Relaxed structures from a DFT study of Ca on Mg's site in MgO (Fm-3m); neutral

They can include metastable forms, forms that only their symmetry keeps from distorting, and reference structures, such as a clean host or a free molecule. Many lattices were held, and may come from another functional.

A supercell with the defect (1 Ca, 31 Mg and 32 O atoms), relaxed in r2SCAN:
64
Lattice="0 8.3859 0 -8.3859 0 0 0 0 8.3859" pbc="T T T"
O -6.178 0 0
Mg -4.192 -0.001 0
O -2.206 0 0
Ca 0.001 -0.001 0
Mg -6.264 2.121 0
O -4.192 2.114 0
Mg -2.121 2.121 0
O 0.001 2.207 0
O -6.271 4.192 0
Mg -4.192 4.192 0
O -2.114 4.192 0
Mg 0.001 4.192 0
O 0.001 6.178 0
Mg -6.264 6.264 0
O -4.192 6.271 0
Mg -2.121 6.264 0
Mg -6.264 0 2.122
O -4.192 0 2.115
Mg -2.121 0 2.122
O -6.29 2.095 2.095
Mg -4.192 2.098 2.099
O -2.095 2.095 2.095
Mg 0 2.121 2.122
Mg -6.287 4.192 2.099
O -4.192 4.192 2.101
Mg -2.098 4.192 2.099
O 0 4.192 2.115
O -6.29 6.29 2.095
Mg -4.192 6.287 2.099
O -2.095 6.29 2.095
Mg 0 6.264 2.122
O 0 -0.001 2.207
O -6.271 0 4.193
Mg -4.192 -0.001 4.193
O -2.114 -0.001 4.193
Mg 0.001 -0.001 4.193
Mg -6.287 2.098 4.193
O -4.192 2.101 4.193
Mg -2.098 2.098 4.193
O 0.001 2.114 4.193
O -6.284 4.192 4.193
Mg -4.192 4.192 4.193
O -2.101 4.192 4.193
Mg 0.001 4.192 4.193
Mg -6.287 6.287 4.193
O -4.192 6.284 4.193
Mg -2.098 6.287 4.193
O 0.001 6.271 4.193
O 0 -0.001 6.179
Mg -6.264 -0.001 6.264
O -4.192 -0.001 6.271
Mg -2.121 -0.001 6.264
O -6.29 2.095 6.291
Mg -4.192 2.098 6.287
O -2.095 2.095 6.291
Mg 0 2.121 6.264
Mg -6.287 4.192 6.287
O -4.192 4.192 6.285
Mg -2.098 4.192 6.287
O 0 4.192 6.271
O -6.29 6.29 6.29
Mg -4.192 6.287 6.287
O -2.095 6.29 6.29
Mg 0 6.264 6.264

A supercell with the defect (1 Ca, 107 Mg and 108 O atoms), relaxed in r2SCAN:
216
Lattice="0 12.5789 0 -12.5789 0 0 0 0 12.5789" pbc="T T T"
O -10.362 0 0
Mg -8.355 0 0
O -6.289 0 0
Mg -4.223 0 0
O -2.216 0 0
Ca 0 0 0
Mg -10.455 2.124 0
O -8.371 2.11 0
Mg -6.289 2.106 0
O -4.207 2.11 0
Mg -2.124 2.124 0
O 0 2.216 0
O -10.468 4.208 0
Mg -8.378 4.201 0
O -6.289 4.199 0
Mg -4.201 4.201 0
O -2.11 4.207 0
Mg 0 4.223 0
Mg -10.472 6.289 0
O -8.379 6.289 0
Mg -6.289 6.289 0
O -4.199 6.289 0
Mg -2.106 6.289 0
O 0 6.289 0
O -10.469 8.371 0
Mg -8.378 8.378 0
O -6.289 8.379 0
Mg -4.201 8.378 0
O -2.11 8.371 0
Mg 0 8.355 0
O 0 10.362 0
Mg -10.455 10.455 0
O -8.371 10.469 0
Mg -6.289 10.473 0
O -4.207 10.469 0
Mg -2.124 10.455 0
Mg -10.455 0 2.124
O -8.371 0 2.11
Mg -6.289 0 2.106
O -4.207 0 2.11
Mg -2.123 0 2.124
O -10.481 2.097 2.097
Mg -8.379 2.099 2.099
O -6.289 2.099 2.1
Mg -4.199 2.099 2.1
O -2.097 2.097 2.097
Mg 0 2.124 2.124
Mg -10.479 4.2 2.1
O -8.384 4.195 2.099
Mg -6.289 4.196 2.099
O -4.195 4.195 2.099
Mg -2.099 4.2 2.1
O 0 4.208 2.11
O -10.479 6.289 2.099
Mg -8.383 6.289 2.099
O -6.289 6.289 2.099
Mg -4.195 6.289 2.099
O -2.099 6.289 2.099
Mg 0 6.289 2.106
Mg -10.479 8.379 2.099
O -8.384 8.384 2.099
Mg -6.289 8.383 2.099
O -4.195 8.384 2.099
Mg -2.099 8.379 2.099
O 0 8.371 2.11
O -10.482 10.482 2.097
Mg -8.379 10.48 2.099
O -6.289 10.479 2.099
Mg -4.199 10.479 2.099
O -2.097 10.482 2.097
Mg 0 10.455 2.124
O 0 0 2.216
O -10.469 0 4.208
Mg -8.378 0 4.201
O -6.289 0 4.199
Mg -4.201 0 4.201
O -2.11 0 4.208
Mg 0 0 4.224
Mg -10.479 2.1 4.2
O -8.384 2.099 4.195
Mg -6.289 2.099 4.196
O -4.195 2.099 4.195
Mg -2.099 2.099 4.2
O 0 2.11 4.208
O -10.479 4.195 4.195
Mg -8.384 4.195 4.195
O -6.289 4.194 4.195
Mg -4.194 4.194 4.195
O -2.099 4.195 4.195
Mg 0 4.201 4.201
Mg -10.479 6.289 4.196
O -8.384 6.289 4.195
Mg -6.289 6.289 4.195
O -4.194 6.289 4.194
Mg -2.099 6.289 4.196
O 0 6.289 4.2
O -10.479 8.384 4.195
Mg -8.384 8.384 4.194
O -6.289 8.384 4.194
Mg -4.194 8.384 4.194
O -2.099 8.384 4.195
Mg 0 8.378 4.201
Mg -10.479 10.48 4.2
O -8.384 10.48 4.195
Mg -6.289 10.48 4.195
O -4.195 10.479 4.195
Mg -2.099 10.479 4.2
O 0 10.469 4.208
Mg -10.472 0 6.289
O -8.379 0 6.289
Mg -6.289 0 6.289
O -4.199 0 6.289
Mg -2.106 0 6.289
O 0 0 6.289
O -10.479 2.099 6.29
Mg -8.383 2.099 6.29
O -6.289 2.099 6.29
Mg -4.195 2.099 6.29
O -2.099 2.099 6.29
Mg 0 2.106 6.29
Mg -10.479 4.195 6.29
O -8.384 4.194 6.29
Mg -6.289 4.194 6.29
O -4.194 4.194 6.29
Mg -2.099 4.195 6.29
O 0 4.199 6.29
O -10.48 6.289 6.289
Mg -8.384 6.289 6.289
O -6.289 6.289 6.289
Mg -4.195 6.289 6.289
O -2.099 6.289 6.289
Mg 0 6.289 6.289
Mg -10.479 8.383 6.289
O -8.384 8.384 6.289
Mg -6.289 8.384 6.289
O -4.194 8.384 6.289
Mg -2.099 8.383 6.289
O 0 8.379 6.289
O -10.479 10.479 6.289
Mg -8.383 10.48 6.289
O -6.289 10.48 6.289
Mg -4.195 10.479 6.289
O -2.099 10.479 6.289
Mg 0 10.472 6.289
O -10.468 0 8.371
Mg -8.378 0 8.378
O -6.289 0 8.379
Mg -4.201 0 8.378
O -2.11 0 8.371
Mg 0 0 8.355
Mg -10.479 2.099 8.379
O -8.384 2.099 8.384
Mg -6.289 2.099 8.383
O -4.195 2.099 8.384
Mg -2.099 2.099 8.379
O 0 2.11 8.371
O -10.479 4.195 8.384
Mg -8.384 4.194 8.384
O -6.289 4.194 8.384
Mg -4.194 4.194 8.384
O -2.099 4.195 8.384
Mg 0 4.201 8.378
Mg -10.479 6.289 8.383
O -8.384 6.289 8.384
Mg -6.289 6.289 8.384
O -4.194 6.289 8.384
Mg -2.099 6.289 8.383
O 0 6.289 8.379
O -10.479 8.384 8.384
Mg -8.384 8.384 8.384
O -6.289 8.384 8.384
Mg -4.194 8.384 8.384
O -2.099 8.384 8.384
Mg 0 8.378 8.378
Mg -10.479 10.479 8.379
O -8.384 10.479 8.384
Mg -6.289 10.479 8.383
O -4.195 10.479 8.384
Mg -2.099 10.479 8.379
O 0 10.468 8.371
O 0 0 10.363
Mg -10.455 0 10.455
O -8.371 0 10.469
Mg -6.289 0 10.473
O -4.208 0 10.469
Mg -2.123 0 10.455
O -10.481 2.097 10.482
Mg -8.379 2.099 10.48
O -6.289 2.099 10.48
Mg -4.199 2.099 10.48
O -2.097 2.097 10.482
Mg 0 2.124 10.455
Mg -10.479 4.199 10.48
O -8.384 4.195 10.48
Mg -6.289 4.195 10.48
O -4.195 4.195 10.48
Mg -2.099 4.199 10.48
O 0 4.207 10.469
O -10.479 6.289 10.479
Mg -8.383 6.289 10.48
O -6.289 6.289 10.48
Mg -4.195 6.289 10.48
O -2.099 6.289 10.479
Mg 0 6.289 10.473
Mg -10.479 8.379 10.479
O -8.384 8.384 10.479
Mg -6.289 8.383 10.479
O -4.195 8.384 10.479
Mg -2.099 8.379 10.479
O 0 8.371 10.469
O -10.482 10.481 10.482
Mg -8.379 10.479 10.479
O -6.289 10.479 10.479
Mg -4.199 10.479 10.479
O -2.097 10.481 10.482
Mg 0 10.455 10.455

A supercell with the defect (1 Ca, 31 Mg and 32 O atoms), relaxed in HSE06 with r2SCAN's correction to the forces for the k-mesh:
64
Lattice="0 8.3936 0 -8.3936 0 0 0 0 8.3936" pbc="T T T"
O -6.187 0 0
Mg -4.196 -0.001 0
O -2.206 -0.001 0
Ca 0.001 -0.001 0
Mg -6.269 2.123 0
O -4.196 2.116 0
Mg -2.123 2.123 0
O 0.001 2.206 0
O -6.276 4.196 0
Mg -4.196 4.196 0
O -2.116 4.196 0
Mg 0.001 4.196 0
O 0.001 6.187 0
Mg -6.269 6.269 0
O -4.196 6.276 0
Mg -2.123 6.269 0
Mg -6.269 -0.001 2.124
O -4.196 -0.001 2.117
Mg -2.123 -0.001 2.124
O -6.296 2.097 2.097
Mg -4.196 2.1 2.101
O -2.097 2.097 2.097
Mg 0.001 2.123 2.124
Mg -6.292 4.196 2.101
O -4.196 4.196 2.103
Mg -2.1 4.196 2.101
O 0.001 4.196 2.117
O -6.296 6.296 2.097
Mg -4.196 6.292 2.101
O -2.097 6.296 2.097
Mg 0.001 6.269 2.124
O 0.001 -0.001 2.206
O -6.276 -0.001 4.197
Mg -4.196 -0.001 4.197
O -2.116 -0.001 4.197
Mg 0.001 -0.001 4.197
Mg -6.292 2.1 4.197
O -4.196 2.103 4.197
Mg -2.1 2.1 4.197
O 0.001 2.116 4.197
O -6.29 4.196 4.197
Mg -4.196 4.196 4.197
O -2.103 4.196 4.197
Mg 0 4.196 4.197
Mg -6.292 6.292 4.197
O -4.196 6.29 4.197
Mg -2.1 6.292 4.197
O 0.001 6.276 4.197
O 0.001 -0.001 6.187
Mg -6.269 -0.001 6.27
O -4.196 -0.001 6.277
Mg -2.123 -0.001 6.27
O -6.296 2.097 6.296
Mg -4.196 2.1 6.293
O -2.097 2.097 6.296
Mg 0.001 2.123 6.27
Mg -6.292 4.196 6.293
O -4.196 4.196 6.29
Mg -2.1 4.196 6.293
O 0.001 4.196 6.277
O -6.296 6.296 6.296
Mg -4.196 6.292 6.293
O -2.097 6.296 6.296
Mg 0.001 6.269 6.27

A supercell with the defect (1 Ca, 31 Mg and 32 O atoms), relaxed in PBEsol with r2SCAN's correction to the forces for the k-mesh:
64
Lattice="0 8.4158 0 -8.4158 0 0 0 0 8.4158" pbc="T T T"
O -6.207 -0.001 0
Mg -4.207 -0.001 0
O -2.207 -0.001 0
Ca 0.001 -0.001 0
Mg -6.287 2.127 0
O -4.207 2.12 0
Mg -2.127 2.127 0
O 0.001 2.207 0
O -6.294 4.207 0
Mg -4.207 4.207 0
O -2.12 4.207 0
Mg 0.001 4.207 0
O 0.001 6.207 0
Mg -6.287 6.287 0
O -4.207 6.295 0
Mg -2.127 6.288 0
Mg -6.287 -0.001 2.128
O -4.207 -0.001 2.121
Mg -2.127 -0.001 2.128
O -6.312 2.102 2.103
Mg -4.207 2.105 2.106
O -2.102 2.102 2.103
Mg 0.001 2.127 2.128
Mg -6.309 4.207 2.106
O -4.207 4.207 2.108
Mg -2.105 4.207 2.106
O 0.001 4.207 2.121
O -6.312 6.312 2.103
Mg -4.207 6.309 2.106
O -2.102 6.312 2.103
Mg 0.001 6.288 2.128
O 0.001 -0.001 2.208
O -6.294 -0.001 4.208
Mg -4.207 -0.001 4.208
O -2.12 -0.001 4.208
Mg 0.001 -0.001 4.208
Mg -6.309 2.105 4.208
O -4.207 2.108 4.208
Mg -2.105 2.105 4.208
O 0.001 2.12 4.208
O -6.307 4.207 4.208
Mg -4.207 4.207 4.208
O -2.108 4.207 4.208
Mg 0 4.207 4.208
Mg -6.309 6.309 4.208
O -4.207 6.307 4.208
Mg -2.105 6.309 4.208
O 0.001 6.295 4.208
O 0.001 -0.001 6.208
Mg -6.287 -0.001 6.288
O -4.207 -0.001 6.295
Mg -2.127 -0.001 6.288
O -6.312 2.102 6.313
Mg -4.207 2.105 6.31
O -2.102 2.102 6.313
Mg 0.001 2.127 6.288
Mg -6.309 4.207 6.31
O -4.207 4.207 6.308
Mg -2.105 4.207 6.31
O 0.001 4.207 6.295
O -6.312 6.312 6.313
Mg -4.207 6.309 6.31
O -2.102 6.312 6.313
Mg 0.001 6.287 6.288
